Crystal record: V5Ga (Cmmm)

This crystal was derived from V5Si (Cmmm) by replacing Si by Ga.

The DFT code relaxed the cell in r2SCAN, with the DFT code's soft PAW datasets, plane waves to 500 eV, Gaussian smearing of 0.1 eV. A copy was also relaxed with the hybrid HSE06, PBEsol and the machine-learned potential PET-OMat-S.

Computing times, on virtual CPUs of a shared AMD EPYC server
Method | k-points | One run
r2SCAN | 10×10×13 | 71 s on 1 CPU
PBEsol | 10×10×13 | 46 s on 1 CPU
r2SCAN+rVV10 | 10×10×13 | 53 s on 1 CPU
HSE06 | 8×8×11 | 35 s on 8 CPUs
PET-OMat-S | n/a | under 1 s on 1 CPU
One run is the wall time to compute the 6-atom cell from scratch, at fixed geometry with those k-points, plus any analysis of its bands, orbitals and charges, which differs between methods.

HSE06 tends to make a metal's bands too wide and its moments too large, so a GGA is often nearer to measurement. The density of states is a broadened average over interpolated bands, and can be 20% or more from the value at the Fermi level itself.

data_V5Ga
_symmetry_space_group_name_H-M 'Cmmm'
_symmetry_Int_Tables_number 65
_cell_length_a 4.254
_cell_length_b 12.271
_cell_length_c 3.081
_cell_angle_alpha 90
_cell_angle_beta 90
_cell_angle_gamma 90
loop_
_atom_site_label
_atom_site_fract_x
_atom_site_fract_y
_atom_site_fract_z
Ga1 0 0.5 0.5
V1 0 0 0
V2 0 0.3229 0
V3 0 0.1618 0.5

Property | r2SCAN | HSE06 | PBEsol | PET-OMat-S
Formation energy (eV/atom) | −0.153 | −0.197 | −0.132 | −0.122
Volume per atom (Å³) | 13.40 | 13.29 | 13.11 | 13.63
Bulk modulus (GPa) | n/a | n/a | 186 | 165
Density of states at E_F (states/eV per atom) | 0.95 | 0.56 | 1.02 | n/a
Shear modulus (GPa) | n/a | n/a | 61 | 58
Debye temperature from elasticity (K) | n/a | n/a | 425 | 414
Highest phonon at Γ (cm⁻¹) | 319 | 320 | 319 | 312

It has no band gap in r2SCAN, and the states at the Fermi level are mainly V d. It has none in HSE06 either.

At 0 K, r2SCAN finds no imaginary vibration at the zone centre.